Magnetic moments of Co6CrGe6 (P6/mmm)

The starting structure is that of NbFe6Ge6 (P6/mmm), with Fe replaced by Co, and Nb replaced by Cr.

VASP relaxed the atoms and the lattice in PBE, with PBE PAW potentials (Cr_pv, Co, Ge_d), a 520 eV cutoff, Gaussian smearing of 0.1 eV and 6×6×2 k-points along the computed cell's own vectors. The spins are collinear and spin–orbit coupling is left out, so no moment has an orbital part. An atom's moment is the part within a sphere round it, so the atoms' moments needn't add up to the cell's. In a test, such moments on V to Ni lay typically 0.2 to 0.4 μB from measured ordered moments. In a test, a search of spin orders like the one below ended with antiparallel spins for three in four known antiferromagnets, and with parallel ones for seven in eight ferromagnets.

Computing times, on virtual CPUs of a shared Intel Xeon server
Method | k-points | Work | Runs | Total CPU time
PBE (VASP) | 6×6×2 | 1 cell of 26 atoms, relaxed | 8 | 8.1 h
A total includes any relaxation, mostly from another method's geometry, and further runs for band edges, spin states, other properties or references, whose cells and meshes can differ.

A machine-learned potential finds that the relaxed structure, once disturbed, distorts and gains about 6 meV per atom or more. The PBE formation energy is against the pure elements, each relaxed by the same method, and has no fitted corrections. In a test on known compounds, such values lay typically 0.05 eV per atom from measured enthalpies, and over 0.18 in one case of ten. It doesn't show whether the crystal is stable against other compounds.

The crystal is hexagonal (P6/mmm). Its 26-atom cell in JSON:
{"lattice_angstrom": [[5.0285, 0.0, 0.0], [-2.5143, 4.3548, 0.0], [0.0, 0.0, 15.3974]], "species": ["Cr", "Cr", "Co", "Co", "Co", "Co", "Co", "Co", "Co", "Co", "Co", "Co", "Co", "Co", "Ge", "Ge", "Ge", "Ge", "Ge", "Ge", "Ge", "Ge", "Ge", "Ge", "Ge", "Ge"], "fractional": [[0.0, 0.0, 0.0], [0.0, 0.0, 0.5], [0.0, 0.5, 0.3754], [0.5, 0.0, 0.1246], [0.5, 0.5, 0.1246], [0.0, 0.5, 0.1246], [0.5, 0.0, 0.3754], [0.5, 0.5, 0.3754], [0.0, 0.5, 0.8754], [0.5, 0.0, 0.6246], [0.5, 0.5, 0.6246], [0.0, 0.5, 0.6246], [0.5, 0.0, 0.8754], [0.5, 0.5, 0.8754], [0.0, 0.0, 0.3339], [0.3333, 0.6667, 0.25], [0.6667, 0.3333, 0.25], [0.3333, 0.6667, 0.0], [0.6667, 0.3333, 0.0], [0.0, 0.0, 0.1661], [0.0, 0.0, 0.8339], [0.3333, 0.6667, 0.75], [0.6667, 0.3333, 0.75], [0.3333, 0.6667, 0.5], [0.6667, 0.3333, 0.5], [0.0, 0.0, 0.6661]]}

Spin moments in μB, in the same order of atoms:
PBE: 3.26 −3.26 −0.16 0.16 0.16 0.16 −0.16 −0.16 0.16 −0.16 −0.16 −0.16 0.16 0.16 0.02 0.00 0.00 −0.04 −0.04 −0.02 −0.02 0.00 0.00 0.04 0.04 0.02

Net spin moment of the 26-atom cell: PBE gives 0.00 μB
Formation energy: PBE gives −0.153 eV/atom
Volume: PBE gives 12.97 Å³ per atom

In PBE the state given has antiparallel spins that cancel, and no gap or one of under 0.1 eV. Its spins started with sizes of 3 μB on Cr. The cell was doubled to hold this order. The crystal was first relaxed from a start with parallel spins, and two other patterns of signs were then tried at that geometry. The lower lay 22 meV per atom of Cr below the first state, so it was relaxed in its turn and is the one given. The first had parallel spins, with a net moment of 7.46 μB for this cell. An order that wasn't tried may lie lower. The relaxation kept the symmetry of the atoms and their starting spins. Any distortions of under 0.02 Å were then averaged out.